Trigonal La2SnI2 from first principles

The starting structure is a calculated one from the Alexandria database (agm002189109).

VASP relaxed the cell in HSE06+D3, with PBE PAW potentials (Sn_d, I_GW, La), a 450 eV cutoff, Gaussian smearing of 0.02 eV, 25% exact exchange screened at 0.2 1/Å, Pulay mixing, and energies, forces and stresses corrected to twice the k-points along each axis by r2SCAN's change. A copy was also relaxed with r2SCAN+D3(BJ) (our DFT code) and the machine-learned potential PET-OMat-S+D3(BJ).

Computing times, on virtual CPUs of a shared AMD EPYC server
Method | k-points | One run
HSE06+D3 (VASP) | 5×5×2 | not given
r2SCAN+D3(BJ) (our DFT code) | 6×6×2 | 17 s on 1 CPU
LAK (VASP) | 6×6×2 | not given
HSEsol (VASP) | 5×5×2 | not given
PET-OMat-S+D3(BJ) | n/a | under 1 s on 1 CPU
One run is the wall time to compute the 5-atom cell from scratch, at fixed geometry with those k-points, plus any analysis of its bands, orbitals and charges, which differs between methods. Semilocal runs correct the energies, forces and stresses of HSE06+D3 (VASP) and HSEsol (VASP) for a coarse k-mesh, and a single run's time leaves them out.

Spin-orbit coupling is left out of the properties listed below, though the crystal holds I. The formation energy's elemental references include the I2 molecule. HSE06+D3 (VASP): In tests on layered crystals, this functional mostly had a layer's own lattice within 1%, but put the layers 2 to 3% too far apart. The HSE06+D3 k-mesh is coarse, which can put its gap about 0.05 eV off.

The crystal is trigonal (P-3m1). Its primitive cell in POSCAR format:
La2SnI2
1.0
2.3125 4.0054 0
-4.625 0 0
0 0 11.0673
Sn I La
1 2 2
Direct
0 0 0
0.6667 0.3333 0.6616
0.3333 0.6667 0.3384
0.6667 0.3333 0.1618
0.3333 0.6667 0.8382

Property | HSE06+D3 | r2SCAN+D3(BJ) | PET-OMat-S+D3(BJ)
Band gap (eV) | 0.47 | 0.39 | n/a
Formation energy (eV/atom) | n/a | −1.579 | −1.390
Volume per atom (Å³) | 41.00 | 40.54 | 39.07
Bulk modulus (GPa) | n/a | n/a | 21

In HSE06+D3 the gap is indirect; the valence edge is mainly Sn p and La d. Local-orbital LDA in the program PySCF disagrees on the band gap, giving 0.04 eV. rVV10 in our DFT code disagrees on the band gap, giving 0.15 eV. LDA in the program GPAW has no result, as it didn't converge within the allowed steps.

At 0 K, rVV10 in our DFT code finds no imaginary vibration at the zone centre.